Relaxed structures: Cs2PbTe2

In Cs2PbTe2, one Pb atom in 6 was replaced by Ag or In. All runs used one cell of 30 atoms, in which the atoms and the lattice relaxed.

Cs2PbTe2 (C2/c), relaxed in r2SCAN:
{"group": "C2/c", "cell": {"a": 11.438, "b": 15.761, "c": 7.873, "beta": 133.41}, "sites": [["Cs", "8f", 0.1736, 0.3559, 0.6735], ["Pb", "4e", 0, 0.0004, 0.25], ["Te", "8f", 0.2095, 0.111, 0.7108]]}

Cs2PbTe2 (C2/c), relaxed in PBEsol:
{"group": "C2/c", "cell": {"a": 11.273, "b": 15.447, "c": 7.738, "beta": 133.32}, "sites": [["Cs", "8f", 0.1726, 0.3563, 0.6722], ["Pb", "4e", 0, 0.0006, 0.25], ["Te", "8f", 0.2123, 0.1117, 0.7139]]}

Ag substituting for Pb in Cs2PbTe2 (C2/c), 1 in 6, spin-polarized, relaxed in r2SCAN:
{"group": "C2", "cell": {"a": 11.264, "b": 15.72, "c": 17.609, "beta": 105.24}, "sites": [["Ag", "2b", 0, 0.2475, 0.5], ["Cs", "4c", 0.0307, 0.893, 0.6351], ["Cs", "4c", 0.0343, 0.106, 0.1478], ["Cs", "4c", 0.1266, 0.3911, 0.6802], ["Cs", "4c", 0.1426, 0.609, 0.1982], ["Cs", "4c", 0.1979, 0.3962, 0.9728], ["Cs", "4c", 0.2121, 0.6048, 0.4756], ["Pb", "2a", 0, 0.7513, 0], ["Pb", "4c", 0.1648, 0.2499, 0.3364], ["Pb", "4c", 0.1676, 0.7501, 0.8319], ["Te", "4c", 0.0471, 0.1407, 0.6423], ["Te", "4c", 0.0563, 0.8607, 0.1564], ["Te", "4c", 0.109, 0.6392, 0.6777], ["Te", "4c", 0.1125, 0.3649, 0.1815], ["Te", "4c", 0.2097, 0.354, 0.4854], ["Te", "4c", 0.2248, 0.6408, 0.9882]]}

Ag substituting for Pb in Cs2PbTe2 (C2/c), 1 in 6, spin-polarized, relaxed in PBEsol:
{"group": "C2", "cell": {"a": 11.081, "b": 15.419, "c": 17.308, "beta": 105.1}, "sites": [["Ag", "2b", 0, 0.2478, 0.5], ["Cs", "4c", 0.0303, 0.8924, 0.6346], ["Cs", "4c", 0.0346, 0.1064, 0.1485], ["Cs", "4c", 0.1258, 0.3907, 0.6807], ["Cs", "4c", 0.1445, 0.6098, 0.1993], ["Cs", "4c", 0.1971, 0.396, 0.9724], ["Cs", "4c", 0.2118, 0.6049, 0.4761], ["Pb", "2a", 0, 0.7513, 0], ["Pb", "4c", 0.1649, 0.2502, 0.3365], ["Pb", "4c", 0.1676, 0.7498, 0.8323], ["Te", "4c", 0.0484, 0.1398, 0.641], ["Te", "4c", 0.0583, 0.8615, 0.1572], ["Te", "4c", 0.1072, 0.6386, 0.6771], ["Te", "4c", 0.1117, 0.3659, 0.1807], ["Te", "4c", 0.2091, 0.3543, 0.4875], ["Te", "4c", 0.2274, 0.6401, 0.9898]]}

In substituting for Pb in Cs2PbTe2 (C2/c), 1 in 6, spin-polarized, relaxed in r2SCAN:
{"group": "C2", "cell": {"a": 11.389, "b": 15.756, "c": 17.776, "beta": 105.81}, "sites": [["Cs", "4c", 0.0308, 0.8933, 0.6399], ["Cs", "4c", 0.0346, 0.1059, 0.1427], ["Cs", "4c", 0.1293, 0.3935, 0.6882], ["Cs", "4c", 0.137, 0.6073, 0.1942], ["Cs", "4c", 0.1984, 0.3953, 0.9738], ["Cs", "4c", 0.2035, 0.6046, 0.4759], ["In", "2b", 0, 0.2485, 0.5], ["Pb", "2a", 0, 0.7516, 0], ["Pb", "4c", 0.1659, 0.7499, 0.8331], ["Pb", "4c", 0.1668, 0.2499, 0.3338], ["Te", "4c", 0.0531, 0.1391, 0.6465], ["Te", "4c", 0.0576, 0.8614, 0.1552], ["Te", "4c", 0.1094, 0.6393, 0.6787], ["Te", "4c", 0.113, 0.3627, 0.1806], ["Te", "4c", 0.2157, 0.3575, 0.4877], ["Te", "4c", 0.2233, 0.6401, 0.9882]]}

In substituting for Pb in Cs2PbTe2 (C2/c), 1 in 6, spin-polarized, relaxed in PBEsol:
{"group": "C2", "cell": {"a": 11.209, "b": 15.452, "c": 17.488, "beta": 105.7}, "sites": [["Cs", "4c", 0.0296, 0.8925, 0.6395], ["Cs", "4c", 0.0345, 0.1063, 0.1424], ["Cs", "4c", 0.1287, 0.393, 0.6879], ["Cs", "4c", 0.1385, 0.608, 0.1948], ["Cs", "4c", 0.1975, 0.3953, 0.9733], ["Cs", "4c", 0.2039, 0.6049, 0.476], ["In", "2b", 0, 0.2481, 0.5], ["Pb", "2a", 0, 0.7523, 0], ["Pb", "4c", 0.1655, 0.7497, 0.8332], ["Pb", "4c", 0.1672, 0.25, 0.3336], ["Te", "4c", 0.0538, 0.1379, 0.6471], ["Te", "4c", 0.0599, 0.8622, 0.1566], ["Te", "4c", 0.1074, 0.6384, 0.6776], ["Te", "4c", 0.1121, 0.3636, 0.1796], ["Te", "4c", 0.2165, 0.3582, 0.4886], ["Te", "4c", 0.225, 0.6397, 0.9895]]}
